PtCo3Ag3Cu (P-4m2)

PtCo3Ag3Cu was modelled from IrCo3Ag3Cu (P-4m2; itself made from PtNi3 by substitution) by replacing Ir by Pt.

PBEsol: plane-wave DFT (VASP), gave the structure
PET-OMat-S: machine-learned potential, relaxed for itself
OFR2: meta-GGA DFT (VASP), at the PBEsol geometry

Computing times, on virtual CPUs of a shared Intel Xeon server
Method | k-points | One run
PBEsol (VASP) | 10×10×5 | not given
OFR2 (VASP) | 10×10×5 | not given
LAK (VASP) | 10×10×5 | not given
PET-OMat-S | n/a | under 1 s on 1 CPU
PBEsol+DMFT (w2dynamics) | 12×12×6 | 9.5 min on 16 CPUs
One run is the wall time to compute the 8-atom cell from scratch, at fixed geometry with those k-points, plus any analysis of its bands, orbitals and charges, which differs between methods. DMFT's k-points and times are for primitive cells, which can have fewer atoms, and one run covers its bands and all the iterations of its loop.

The anisotropy is the energy with the spins across an axis, as a mean over such directions, less that with them along it. Here that axis is the crystal's main axis of symmetry. It is the spin-orbit part alone, with no dipolar or shape energy, for a perfectly ordered crystal at 0 K, from the magnetic force theorem on a finer k-mesh than the one listed (in the first method, 17×17×9). In tests on 17 metals, PBEsol gave the measured sign for 16, but came within a factor of two for only 10. OFR2 is an orbital-free form of r2SCAN, made for metals, which takes the density's Laplacian in place of the kinetic energy density. Bulk PtCo3Ag3Cu was computed with parallel spins. At its relaxed geometry under PBEsol, one antiparallel start ends about 35 meV per magnetic atom higher, and no other order was tried.

The crystal is tetragonal (P-4m2). Its primitive cell in extended XYZ format, in Å:
8
Lattice="3.8444 0 0 0 3.8444 0 0 0 7.3089" pbc="T T T"
Co 1.922 0 1.635
Co 1.922 1.922 0
Co 0 1.922 5.674
Cu 0 0 0
Ag 0 1.922 1.701
Ag 1.922 0 5.608
Ag 1.922 1.922 3.654
Pt 0 0 3.654

At 0 K, PET-OMat-S finds no imaginary vibration in a supercell of 32 atoms. In PBEsol it is unstable against its elements.

Property | PBEsol | PET-OMat-S | OFR2
Formation energy (eV/atom) | 0.290 | 0.270 | n/a
Spin moment per atom (μB) | 0.67 | n/a | 0.71
Volume per atom (Å³) | 13.50 | 14.22 | n/a
Magnetocrystalline anisotropy (positive for an easy axis), in meV/atom | −0.142 | n/a | n/a

It has no band gap in PBEsol, and the states at the Fermi level are mainly Co d. Dynamical mean-field theory (PBEsol+DMFT in w2dynamics; U = 7.3 eV and J = 0.88 eV on Co d) describes the paramagnet at 600 K. Such results depend on U and J. The paramagnet is a bad metal, in which d electrons of Co scatter too strongly to form quasiparticles, so it has no mass enhancement. It has unscreened d moments of up to 1.7 μB.